Relaxed structures: CsMoFeP2

Films of CsMoFeP2 with (100) faces were cut to different thicknesses. Each has the bulk's composition, and bare surfaces. The in-plane lattice was held at the bulk's, and all atoms relaxed.

The (100) surface of CsMoFeP2 (I-4m2), 3.9 Å film, spin-polarized, relaxed in PBE (Quantum ESPRESSO) (doubtful):
10
Lattice="3.9296 0 0 0 15.0057 0 0 0 14.9674" pbc="T T F"
P 1.965 2.782 5.474
Mo 0 4.048 5.921
Cs 0 0.005 6.674
P 1.965 12.037 6.777
Fe 0 11.139 7.417
Fe 1.965 3.636 7.551
P 0 4.535 8.19
Cs 1.965 7.508 8.294
Mo 1.965 11.551 9.047
P 0 10.285 9.493

The (100) surface of CsMoFeP2 (I-4m2), 5.9 Å film, spin-polarized, relaxed in PBE (Quantum ESPRESSO):
15
Lattice="3.9296 0 0 0 15.0057 0 0 0 16.9348" pbc="T T F"
Cs 1.965 7.638 6.205
P 1.965 12.219 6.48
P 1.965 2.59 6.615
Fe 0 11.215 6.778
Mo 0 3.611 7.223
Fe 1.965 4.493 8.467
P 0 5.755 8.467
P 0 9.589 8.467
Mo 1.965 10.947 8.467
Cs 0 14.718 8.467
Mo 0 3.611 9.712
Fe 0 11.215 10.157
P 1.965 2.59 10.319
P 1.965 12.219 10.455
Cs 1.965 7.638 10.729

The (100) surface of CsMoFeP2 (I-4m2), 7.9 Å film, spin-polarized, relaxed in PBE (Quantum ESPRESSO):
20
Lattice="3.9296 0 0 0 15.0057 0 0 0 18.9022" pbc="T T F"
P 1.965 2.786 6.47
Cs 1.965 7.699 6.6
P 1.965 11.845 6.59
Mo 0 3.982 6.752
Fe 0 11.05 7.129
Cs 0 14.848 7.706
Fe 1.965 4.07 8.418
P 0 5.462 8.606
Mo 1.965 11.064 8.839
P 0 9.725 9.008
P 1.965 2.222 9.894
Mo 0 3.561 10.064
P 1.965 12.965 10.296
Fe 0 11.572 10.484
Cs 1.965 7.346 11.197
Fe 1.965 3.547 11.773
Mo 1.965 11.485 12.15
Cs 0 0.196 12.302
P 0 4.342 12.313
P 0 10.289 12.432
